Computed properties of MgZn3Si4N8 (C2)

This crystal was built from ZnSiN2 (I-42d) by replacing 25% of the Zn by Mg in an ordered pattern.

We optimised the atoms and lattice with plane-wave HSE06 in VASP, keeping the symmetry. For comparison we relaxed it with r2SCAN (VASP) and the machine-learned potential PET-OMat-S+D3(BJ).

Computing times, on virtual CPUs of a shared Intel Xeon server
Method | k-points | One run
HSE06 (VASP) | 3×3×3 | 6.2 min on 16 CPUs
r2SCAN (VASP) | 5×5×4 | 3.5 min on 4 CPUs
mTASK (VASP) | 5×5×4 | 43 min on 1 CPU
M06-2X (VASP) | 3×3×3 | 8.6 min on 8 CPUs
G0W0@r2SCAN (VASP) | 3×3×2 | 9.6 min on 16 CPUs
evGW0@PBEsol (VASP) | 3×3×2 | 17 min on 16 CPUs
G0W0+BSE (VASP) | 5×5×4 | 17 min on 16 CPUs
PET-OMat-S+D3(BJ) | n/a | under 1 s on 1 CPU
One run is the wall time to compute the 16-atom cell from scratch, at fixed geometry with those k-points, plus any analysis of its bands, orbitals and charges, which differs between methods. Semilocal runs correct the energies, forces and stresses of HSE06 (VASP) for a coarse k-mesh, and a single run's time leaves them out. The time of a method with +BSE in its name includes its semilocal bands and screening, but not the run whose gap it borrows.

The HSE06 k-mesh is coarse, which can put its gap about 0.05 eV off.

The crystal is monoclinic (C2). Its primitive cell in extended XYZ format, in Å:
16
Lattice="-2.2388 2.2389 4.1176 2.2388 -2.2389 4.1176 4.4776 4.4778 0" pbc="T T T"
N 1.119 0.848 3.093
N 3.361 3.1 7.203
N 0.855 3.358 5.142
N 5.331 3.356 5.15
N 1.12 1.391 7.211
N 3.355 3.617 3.085
N -0.855 1.12 5.142
N 3.624 1.122 5.15
Si 2.239 0 2.066
Si 4.478 2.239 6.17
Si 4.478 4.467 4.118
Si 4.477 0.011 4.118
Mg 0 2.239 2.065
Zn 2.239 4.478 6.17
Zn 6.709 2.241 4.117
Zn 2.246 2.237 4.117

At 0 K, PET-OMat-S+D3(BJ) finds no imaginary vibration in a supercell of 64 atoms.

Property | Method and value
Band gap (eV) | HSE06 gives 4.54, r2SCAN gives 3.76
Formation energy (eV/atom) | HSE06 gives −1.002, r2SCAN gives −1.098, PET-OMat-S+D3(BJ) gives −1.038
Volume per atom (Å³) | HSE06 gives 10.32, r2SCAN gives 10.31, PET-OMat-S+D3(BJ) gives 10.35
Bulk modulus (GPa) | PET-OMat-S+D3(BJ) gives 194

In HSE06 the gap is indirect. The self-consistent evGW0@PBEsol in the program VASP gives a band gap of 4.67 eV. M06-2X typically makes a semiconductor's gap 2.3 eV too wide. The hybrid M06-2X in the program VASP disagrees on the band gap, giving 7.49 eV. Excitons were added by the Bethe-Salpeter equation (G0W0+BSE, in VASP), on PBEsol bands moved rigidly to the gap of G0W0@r2SCAN. The equation's k-mesh and limited bands can put its refractive index 5% off, or 10% near the absorption edge. Too narrow a borrowed gap puts the excitons too low by as much, and an index too high. In G0W0+BSE, the mean refractive index at 589 nm is 2.28.